Crystal record: Sb4Se3Te2S (Cm)

This crystal was built from Sb4Se3Te3 (C2/m; itself made from Sb2Te3 by substitution) by replacing 33.3% of the Te by S in an ordered pattern.

Structure relaxed by PBE+D3(BJ) in the program VASP. Also run on that structure: the hybrid HSE06 (VASP) and r2SCAN+D4 (VASP). Relaxed separately: the machine-learned potential PET-MAD-S 1.6+D3(BJ).

Computing times, on virtual CPUs of a shared server
Method | k-points | One run
PBE+D3(BJ) (VASP) | 6×3×6 | 2.5 min on 1 CPU
r2SCAN+D4 (VASP) | 6×3×6 | 6.4 min on 1 CPU
HSE06 (VASP) | 3×2×3 | 3 min on 4 CPUs
PET-MAD-S 1.6+D3(BJ) | n/a | under 1 s on 1 CPU
One run is the wall time to compute the 10-atom cell from scratch, at fixed geometry with those k-points, plus any analysis of its bands, orbitals and charges, which differs between methods.

The HSE06 k-mesh misses a band edge, which was reached by a step of 0.11 eV along the PBE+D3(BJ) bands. Spin-orbit coupling is left out of the properties listed below, though the crystal holds Te. The formation energy's elemental references include the S8 molecule. A review of the runs doubts the band gap from HSE06 (VASP), as the step to a band edge, which was taken from another method's bands, may not hold here.

The crystal is monoclinic (Cm). Its primitive cell in POSCAR format:
Sb4Se3Te2S
1.0
0 4.0854 0
0.8658 0 -6.9861
-9.6804 -2.0427 0.1078
Se Sb S Te
3 4 1 2
Direct
0.8238 0.6085 0.6475
0.0035 0.0017 0.0071
0.1821 0.3981 0.3641
0.1027 0.7123 0.2054
0.4061 0.8041 0.8122
0.6049 0.1919 0.2097
0.8941 0.2947 0.7881
0.6767 0.8979 0.3534
0.3023 0.0925 0.6047
0.5038 0.4986 0.0077

Band gap (eV): HSE06 gives 0.23, r2SCAN+D4 gives 0.23
Formation energy (eV/atom): PBE+D3(BJ) gives −0.213, PET-MAD-S 1.6+D3(BJ) gives −0.221
Volume per atom (Å³): PBE+D3(BJ) gives 27.59, PET-MAD-S 1.6+D3(BJ) gives 28.60
Bulk modulus (GPa): PET-MAD-S 1.6+D3(BJ) gives 30

At 0 K, PET-MAD-S 1.6+D3(BJ) finds a vibration that is very soft or unstable. Its PBE+D3(BJ) energy of mixing from Sb4Se3Te3 and Sb4Se3S3 in the P-1 structure is +7 meV/atom.